SrEuAl8 (Cmmm)

The starting structure is that of EuAl4 (I4/mmm), with 1/2 of the Eu replaced by Sr in one ordered arrangement.

How was it computed?
Structure relaxed by PBE in the program VASP. Relaxed separately: the machine-learned potential PET-OMat-S.

Computing times, on virtual CPUs of a shared server
Method | k-points | One run
PBE (VASP) | 6×6×5 | 3.5 min on 8 CPUs
PET-OMat-S | n/a | under 1 s on 1 CPU
One run is the wall time to compute the 10-atom cell from scratch, at fixed geometry with those k-points, plus any analysis of its bands, orbitals and charges, which differs between methods.

The density of states is a broadened average over interpolated bands, and can be 20% or more from the value at the Fermi level itself. The orbitals' densities at the program's own Fermi level add up to more than the PBE density of states. Two such values in three are over 10% too low, and some by half. PBE: Without U the 4f levels lie too near the Fermi level. The spins were started parallel, and another order may lie lower. The k-mesh alone can make changes of about 3% in the density of states, so its trend here is hardly resolved.

Where are the atoms?
The crystal is orthorhombic, Cmmm (No. 65), with a = 6.224 Å, b = 11.233 Å, c = 6.223 Å. Its sites are Al 8m (1/4, 1/4, 0.252), 4i (0, 0.3849, 0), 4j (0, 0.1147, 1/2); Sr 2a (0, 0, 0); Eu 2c (0, 1/2, 1/2).

What does the calculation predict?
Property | PBE | PET-OMat-S
Formation energy (eV/atom) | −0.262 | −0.266
Spin moment per atom (μB) | 0.69 | n/a
Volume per atom (Å³) | 21.75 | 21.81
Bulk modulus (GPa) | n/a | 56
Density of states at E_F (states/eV per atom) | 0.34 | n/a

It has no band gap in PBE, and the states at the Fermi level are mainly Eu f and Al p.

What is known of its stability?
At 0 K, PET-OMat-S finds no imaginary vibration in a supercell of 80 atoms.